Computed properties of Pb2AsTaO6 (Amm2)

Pb2AsTaO6 was modelled from Pb2SbTaO6 (Amm2; itself made from PbZrO3 by substitution) by replacing Sb by As.

How was it computed?
VASP relaxed the cell in PBEsol, with PBE PAW potentials (O, As, Ta_pv, Pb_d), a 520 eV cutoff, Gaussian smearing of 0.02 eV. That geometry also served for the hybrid HSE06@PBE (GPAW) and PBE (Quantum ESPRESSO).

Computing times, on virtual CPUs of a shared server
Method | k-points | One run
PBEsol (VASP) | 3×5×5 | not given
PBE (Quantum ESPRESSO) | 3×5×5 | 4.5 min on 1 CPU
HSE06@PBE (GPAW) | 2×3×3 | not given
One run is the wall time to compute the 10-atom cell from scratch, at fixed geometry with those k-points, plus any analysis of its bands, orbitals and charges, which differs between methods.

A machine-learned potential finds that this structure, once disturbed, distorts and gains at least 25 meV per atom. Spin-orbit coupling is left out of the properties listed below, though the crystal holds Pb.

Where are the atoms?
The crystal is orthorhombic (Amm2). Its primitive cell in POSCAR format:
Pb2AsTaO6
1.0
8.1511 0 0
0 2.8865 3.0924
0 -2.8865 3.0924
O As Ta Pb
6 1 1 2
Direct
0 0.0392 0.5381
0 0.5381 0.0392
0.7688 0.5622 0.5622
0.5 0.0836 0.5617
0.5 0.5617 0.0836
0.2312 0.5622 0.5622
0.5 0.5086 0.5086
0 0.4835 0.4835
0.727 0.9374 0.9374
0.273 0.9374 0.9374

What does the calculation predict?
Property | Method and value
Band gap (eV) | PBEsol gives 0.63, HSE06@PBE gives 1.42, PBE gives 0.76
Formation energy (eV/atom) | PBEsol gives −1.766
Volume per atom (Å³) | PBEsol gives 14.55
Harmonic-mean electron mass (m_e) | PBEsol gives 0.416
Harmonic-mean hole mass (m_e) | PBEsol gives 0.34

In PBEsol the gap is indirect; the valence edge is mainly O p and As p; the conduction edge is mainly Pb p. The machine-learned potential SevenNet-0 has no result, as it relaxes the parent to another structure.